Relaxed structures: Co2NCl

In Co2NCl, every Co atom was replaced by Cr, Fe or Ni. Each began in the structure of Co2NCl, and the atoms and the lattice relaxed within its symmetry.

Co2NCl (P3m1), spin-polarized, unstable to distortion according to a learned potential, relaxed in PBEsol (VASP):
{"group": "P3m1", "cell": {"a": 3.115, "c": 5.838}, "sites": [["Cl", "1b", "1/3", "2/3", 0.8367], ["Co", "1a", 0, 0, 0.089], ["Co", "1b", "1/3", "2/3", 0.4447], ["N", "1a", 0, 0, 0.3902]]}

Fe2NCl (P3m1), held on the lattice of Co2NCl, spin-polarized, relaxed in PBEsol (VASP):
{"group": "P3m1", "cell": {"a": 3.115, "c": 5.839}, "sites": [["Cl", "1b", "1/3", "2/3", 0.8302], ["Fe", "1a", 0, 0, 0.0947], ["Fe", "1b", "1/3", "2/3", 0.4322], ["N", "1a", 0, 0, 0.4036]]}
